Relaxed structures: Mg2HfO4

Films of Mg2HfO4 with (100) faces were cut to different thicknesses. Each has the bulk's composition, and bare surfaces. Indices refer to the conventional cell of the ordered crystal (C2/m). The in-plane lattice was held at the bulk's, and all atoms relaxed.

Mg2HfO4 (C2/m), relaxed in HSE06:
{"group": "C2/m", "cell": {"a": 10.989, "b": 3.304, "c": 5.133, "beta": 106.44}, "sites": [["Hf", "2a", 0, 0, 0], ["Mg", "4i", 0.1466, 0.5, 0.5238], ["O", "4i", 0.0529, 0.5, 0.7959], ["O", "4i", 0.1622, 0, 0.3235]]}

Mg2HfO4 (C2/m), relaxed in PBEsol:
{"group": "C2/m", "cell": {"a": 11.016, "b": 3.296, "c": 5.13, "beta": 106.54}, "sites": [["Hf", "2a", 0, 0, 0], ["Mg", "4i", 0.1458, 0.5, 0.522], ["O", "4i", 0.0516, 0.5, 0.7941], ["O", "4i", 0.1632, 0, 0.3198]]}

The (100) surface of Mg2HfO4 (C2/m), 5.3 Å film, relaxed in HSE06:
7
Lattice="3.3042 0 0 0 5.1329 0 0 0 16.4472" pbc="T T F"
O 1.652 2.826 6.59
Mg 0 3.726 6.811
O 0 0.375 7.601
Hf 1.652 1.569 8.224
O 0 2.763 8.846
Mg 0 4.545 9.636
O 1.652 0.312 9.857

The (100) surface of Mg2HfO4 (C2/m), 5.3 Å film, relaxed in PBEsol:
7
Lattice="3.2957 0 0 0 5.13 0 0 0 16.4472" pbc="T T F"
O 1.648 2.803 6.576
Mg 0 3.718 6.809
O 0 0.373 7.603
Hf 1.648 1.568 8.224
O 0 2.763 8.845
Mg 0 4.548 9.638
O 1.648 0.333 9.871

The (100) surface of Mg2HfO4 (C2/m), 5.3 Å film, relaxed in r2SCAN:
7
Lattice="3.3019 0 0 0 5.1334 0 0 0 16.4472" pbc="T T F"
O 1.651 2.818 6.584
Mg 0 3.724 6.809
O 0 0.371 7.604
Hf 1.651 1.569 8.224
O 0 2.768 8.843
Mg 0 4.548 9.638
O 1.651 0.32 9.863

The (100) surface of Mg2HfO4 (C2/m), 10.6 Å film, relaxed in HSE06:
14
Lattice="3.3042 0 0 0 5.1329 0 0 0 21.7274" pbc="T T F"
O 1.652 2.809 6.569
Mg 0 3.704 6.835
O 0 0.366 7.554
Hf 1.652 1.529 8.153
O 0 2.739 8.801
Mg 0 4.401 9.829
O 1.652 0.35 9.883
O 0 4.357 11.845
Mg 1.652 0.306 11.898
O 1.652 1.969 12.927
Hf 0 3.178 13.574
O 1.652 4.341 14.173
Mg 1.652 1.003 14.892
O 0 1.898 15.159

The (100) surface of Mg2HfO4 (C2/m), 10.6 Å film, relaxed in PBEsol:
14
Lattice="3.2957 0 0 0 5.13 0 0 0 21.7274" pbc="T T F"
O 1.648 2.774 6.547
Mg 0 3.684 6.826
O 0 0.348 7.561
Hf 1.648 1.519 8.151
O 0 2.729 8.79
Mg 0 4.401 9.816
O 1.648 0.367 9.891
O 0 4.337 11.837
Mg 1.648 0.304 11.911
O 1.648 1.975 12.937
Hf 0 3.186 13.576
O 1.648 4.356 14.166
Mg 1.648 1.021 14.901
O 0 1.93 15.18

The (100) surface of Mg2HfO4 (C2/m), 10.6 Å film, relaxed in r2SCAN:
14
Lattice="3.3019 0 0 0 5.1334 0 0 0 21.7274" pbc="T T F"
O 1.651 2.8 6.563
Mg 0 3.701 6.833
O 0 0.359 7.564
Hf 1.651 1.53 8.157
O 0 2.743 8.798
Mg 0 4.408 9.823
O 1.651 0.361 9.889
O 0 4.347 11.838
Mg 1.651 0.299 11.904
O 1.651 1.965 12.929
Hf 0 3.177 13.57
O 1.651 4.349 14.163
Mg 1.651 1.007 14.895
O 0 1.908 15.164

The (100) surface of Mg2HfO4 (C2/m), 15.8 Å film, relaxed in HSE06:
21
Lattice="3.3042 0 0 0 5.1329 0 0 0 27.0076" pbc="T T F"
O 1.652 2.811 6.568
Mg 0 3.708 6.834
O 0 0.364 7.579
Hf 1.652 1.543 8.166
O 0 2.752 8.796
Mg 0 4.431 9.802
O 1.652 0.375 9.898
O 0 4.315 11.808
Mg 1.652 0.259 11.929
O 1.652 1.939 12.92
Hf 0 3.138 13.504
O 1.652 4.337 14.087
Mg 1.652 0.884 15.078
O 0 1.962 15.2
O 1.652 0.769 17.109
Mg 0 1.845 17.206
O 0 3.524 18.212
Hf 1.652 4.733 18.842
O 0 0.779 19.429
Mg 0 2.568 20.174
O 1.652 3.465 20.439

The (100) surface of Mg2HfO4 (C2/m), 15.8 Å film, relaxed in PBEsol:
21
Lattice="3.2957 0 0 0 5.13 0 0 0 27.0076" pbc="T T F"
O 1.648 2.76 6.542
Mg 0 3.672 6.819
O 0 0.329 7.581
Hf 1.648 1.516 8.159
O 0 2.725 8.781
Mg 0 4.415 9.784
O 1.648 0.377 9.902
O 0 4.282 11.792
Mg 1.648 0.244 11.937
O 1.648 1.929 12.937
Hf 0 3.136 13.504
O 1.648 4.344 14.071
Mg 1.648 0.898 15.07
O 0 1.991 15.215
O 1.648 0.766 17.105
Mg 0 1.858 17.224
O 0 3.547 18.227
Hf 1.648 4.757 18.848
O 0 0.814 19.427
Mg 0 2.601 20.188
O 1.648 3.513 20.465

The (100) surface of Mg2HfO4 (C2/m), 15.8 Å film, relaxed in r2SCAN:
21
Lattice="3.3019 0 0 0 5.1334 0 0 0 27.0076" pbc="T T F"
O 1.651 2.8 6.566
Mg 0 3.702 6.834
O 0 0.353 7.592
Hf 1.651 1.541 8.173
O 0 2.753 8.796
Mg 0 4.435 9.798
O 1.651 0.383 9.908
O 0 4.303 11.802
Mg 1.651 0.251 11.937
O 1.651 1.932 12.93
Hf 0 3.138 13.504
O 1.651 4.345 14.077
Mg 1.651 0.892 15.07
O 0 1.974 15.206
O 1.651 0.76 17.099
Mg 0 1.842 17.21
O 0 3.524 18.211
Hf 1.651 4.736 18.834
O 0 0.79 19.416
Mg 0 2.574 20.173
O 1.651 3.477 20.442

The (100) surface of Mg2HfO4 (C2/m), 21.1 Å film, relaxed in HSE06:
28
Lattice="3.3042 0 0 0 5.1329 0 0 0 32.2878" pbc="T T F"
O 1.652 2.815 6.573
Mg 0 3.712 6.839
O 0 0.368 7.586
Hf 1.652 1.548 8.172
O 0 2.757 8.8
Mg 0 4.437 9.806
O 1.652 0.381 9.905
O 0 4.315 11.81
Mg 1.652 0.261 11.936
O 1.652 1.938 12.939
Hf 0 3.148 13.514
O 1.652 4.348 14.081
Mg 1.652 0.907 15.056
O 0 1.981 15.214
O 1.652 0.732 17.074
Mg 0 1.806 17.232
O 0 3.497 18.207
Hf 1.652 4.697 18.774
O 0 0.775 19.349
Mg 0 2.452 20.352
O 1.652 3.531 20.478
O 0 2.331 22.383
Mg 1.652 3.409 22.482
O 1.652 5.088 23.488
Hf 0 1.165 24.116
O 1.652 2.345 24.702
Mg 1.652 4.133 25.449
O 0 5.03 25.714

The (100) surface of Mg2HfO4 (C2/m), 21.1 Å film, relaxed in PBEsol:
28
Lattice="3.2957 0 0 0 5.13 0 0 0 32.2878" pbc="T T F"
O 1.648 2.754 6.544
Mg 0 3.666 6.821
O 0 0.323 7.584
Hf 1.648 1.511 8.162
O 0 2.72 8.782
Mg 0 4.41 9.784
O 1.648 0.373 9.905
O 0 4.27 11.791
Mg 1.648 0.234 11.939
O 1.648 1.916 12.949
Hf 0 3.134 13.509
O 1.648 4.342 14.061
Mg 1.648 0.908 15.044
O 0 1.998 15.224
O 1.648 0.713 17.063
Mg 0 1.803 17.244
O 0 3.499 18.227
Hf 1.648 4.707 18.779
O 0 0.795 19.339
Mg 0 2.477 20.349
O 1.648 3.571 20.497
O 0 2.338 22.383
Mg 1.648 3.431 22.504
O 1.648 5.12 23.506
Hf 0 1.2 24.126
O 1.648 2.388 24.703
Mg 1.648 4.175 25.467
O 0 5.087 25.744

The (100) surface of Mg2HfO4 (C2/m), 21.1 Å film, relaxed in r2SCAN:
28
Lattice="3.3019 0 0 0 5.1334 0 0 0 32.2878" pbc="T T F"
O 1.651 2.801 6.574
Mg 0 3.704 6.842
O 0 0.354 7.602
Hf 1.651 1.543 8.182
O 0 2.755 8.804
Mg 0 4.438 9.805
O 1.651 0.387 9.917
O 0 4.301 11.806
Mg 1.651 0.251 11.946
O 1.651 1.929 12.95
Hf 0 3.146 13.516
O 1.651 4.354 14.075
Mg 1.651 0.912 15.051
O 0 1.991 15.222
O 1.651 0.722 17.066
Mg 0 1.801 17.236
O 0 3.492 18.213
Hf 1.651 4.7 18.772
O 0 0.784 19.338
Mg 0 2.462 20.342
O 1.651 3.545 20.481
O 0 2.326 22.37
Mg 1.651 3.408 22.483
O 1.651 5.091 23.484
Hf 0 1.169 24.106
O 1.651 2.358 24.686
Mg 1.651 4.142 25.446
O 0 5.045 25.714
